Relaxed structures: As

A uniaxial stress strained pure As along [11-20]. Positive strain is tensile. The atoms and the rest of the lattice relaxed, so that the only stress is the imposed one.

As (R-3m), -1% uniaxial strain along [11-20], relaxed in r2SCAN+D3(BJ) (our DFT code):
{"group": "C2/m", "cell": {"a": 6.527, "b": 3.72, "c": 4.189, "beta": 121.73}, "sites": [["As", "4i", 0.2268, 0.5, 0.6788]]}

As (R-3m), -1% uniaxial strain along [11-20], relaxed in rVV10 (VASP):
{"group": "C2/m", "cell": {"a": 6.685, "b": 3.814, "c": 4.38, "beta": 121.01}, "sites": [["As", "4i", 0.2255, 0.5, 0.6752]]}

As (R-3m), -1% uniaxial strain along [11-20], relaxed in LDA (our DFT code):
{"group": "C2/m", "cell": {"a": 6.536, "b": 3.722, "c": 4.002, "beta": 123.47}, "sites": [["As", "4i", 0.2312, 0.5, 0.6915]]}

As (R-3m), -1% uniaxial strain along [11-20], relaxed in r2SCAN+rVV10 (VASP):
{"group": "C2/m", "cell": {"a": 6.548, "b": 3.732, "c": 4.205, "beta": 121.75}, "sites": [["As", "4i", 0.227, 0.5, 0.679]]}

As (R-3m), -1% uniaxial strain along [11-20], relaxed in HSE06+D3(BJ) (our DFT code):
{"group": "C2/m", "cell": {"a": 6.483, "b": 3.69, "c": 4.009, "beta": 123.05}, "sites": [["As", "4i", 0.2298, 0.5, 0.6883]]}

As (R-3m), -2% uniaxial strain along [11-20], relaxed in r2SCAN+D3(BJ) (our DFT code) (doubtful):
{"group": "C2/m", "cell": {"a": 6.544, "b": 3.682, "c": 4.24, "beta": 122.0}, "sites": [["As", "4i", 0.2273, 0.5, 0.6778]]}

As (R-3m), -2% uniaxial strain along [11-20], relaxed in rVV10 (VASP):
{"group": "C2/m", "cell": {"a": 6.697, "b": 3.776, "c": 4.431, "beta": 121.16}, "sites": [["As", "4i", 0.2258, 0.5, 0.6743]]}

As (R-3m), -2% uniaxial strain along [11-20], relaxed in LDA (our DFT code):
{"group": "C2/m", "cell": {"a": 6.561, "b": 3.685, "c": 4.032, "beta": 123.79}, "sites": [["As", "4i", 0.232, 0.5, 0.6915]]}

As (R-3m), -2% uniaxial strain along [11-20], relaxed in r2SCAN+rVV10 (VASP):
{"group": "C2/m", "cell": {"a": 6.57, "b": 3.694, "c": 4.251, "beta": 122.06}, "sites": [["As", "4i", 0.2275, 0.5, 0.6783]]}

As (R-3m), -2% uniaxial strain along [11-20], relaxed in HSE06+D3(BJ) (our DFT code):
{"group": "P-1", "cell": {"a": 3.653, "b": 3.731, "c": 3.972, "alpha": 63.16, "beta": 62.64, "gamma": 60.7}, "sites": [["As", "2i", 0.2303, 0.7276, 0.3118]]}

As (R-3m), -3% uniaxial strain along [11-20], relaxed in r2SCAN+D3(BJ) (our DFT code) (doubtful):
{"group": "P-1", "cell": {"a": 3.644, "b": 3.747, "c": 4.204, "alpha": 65.36, "beta": 64.32, "gamma": 60.91}, "sites": [["As", "2i", 0.2727, 0.2787, 0.6759]]}

As (R-3m), -3% uniaxial strain along [11-20], relaxed in rVV10 (VASP):
{"group": "C2/m", "cell": {"a": 6.71, "b": 3.737, "c": 4.486, "beta": 121.39}, "sites": [["As", "4i", 0.2262, 0.5, 0.6733]]}

As (R-3m), -3% uniaxial strain along [11-20], relaxed in LDA (our DFT code):
{"group": "P-1", "cell": {"a": 3.647, "b": 3.764, "c": 3.958, "alpha": 63.47, "beta": 62.57, "gamma": 61.03}, "sites": [["As", "2i", 0.2328, 0.7259, 0.3085]]}

As (R-3m), -3% uniaxial strain along [11-20], relaxed in r2SCAN+rVV10 (VASP):
{"group": "C2/m", "cell": {"a": 6.591, "b": 3.656, "c": 4.306, "beta": 122.33}, "sites": [["As", "4i", 0.2281, 0.5, 0.6772]]}

As (R-3m), -3% uniaxial strain along [11-20], relaxed in HSE06+D3(BJ) (our DFT code):
{"group": "P-1", "cell": {"a": 3.615, "b": 3.732, "c": 3.969, "alpha": 63.78, "beta": 62.95, "gamma": 61.08}, "sites": [["As", "2i", 0.269, 0.274, 0.688]]}

As (R-3m), -3% uniaxial strain along [11-20], other dimensions held, relaxed in r2SCAN+D3(BJ) (our DFT code):
{"group": "C2/m", "cell": {"a": 6.508, "b": 3.644, "c": 4.148, "beta": 121.53}, "sites": [["As", "4i", 0.2266, 0, 0.6818]]}

As (R-3m), -3% uniaxial strain along [11-20], other dimensions held, relaxed in rVV10 (VASP):
{"group": "C2/m", "cell": {"a": 6.674, "b": 3.737, "c": 4.335, "beta": 120.88}, "sites": [["As", "4i", 0.2251, 0.5, 0.6779]]}

As (R-3m), -3% uniaxial strain along [11-20], other dimensions held, relaxed in LDA (our DFT code):
{"group": "C2/m", "cell": {"a": 6.512, "b": 3.647, "c": 3.974, "beta": 123.11}, "sites": [["As", "4i", 0.2309, 0, 0.6944]]}

As (R-3m), -3% uniaxial strain along [11-20], other dimensions held, relaxed in r2SCAN+rVV10 (VASP):
{"group": "C2/m", "cell": {"a": 6.529, "b": 3.656, "c": 4.162, "beta": 121.53}, "sites": [["As", "4i", 0.2266, 0.5, 0.6819]]}

As (R-3m), -3% uniaxial strain along [11-20], other dimensions held, relaxed in HSE06+D3(BJ) (our DFT code):
{"group": "C2/m", "cell": {"a": 6.456, "b": 3.615, "c": 3.98, "beta": 122.73}, "sites": [["As", "4i", 0.2296, 0.5, 0.6911]]}
